Relaxed structures: CaTiO3

In CaTiO3, every Ti atom was replaced by Zr, Nb or Hf. Each began in the structure of CaTiO3, and the atoms and the lattice relaxed within its symmetry.

CaNbO3 (Pm-3m), held on the lattice of CaTiO3, relaxed in PBEsol (VASP):
{"group": "Pm-3m", "cell": {"a": 3.844}, "sites": [["Ca", "1a", 0, 0, 0], ["Nb", "1b", 0.5, 0.5, 0.5], ["O", "3c", 0, 0.5, 0.5]]}
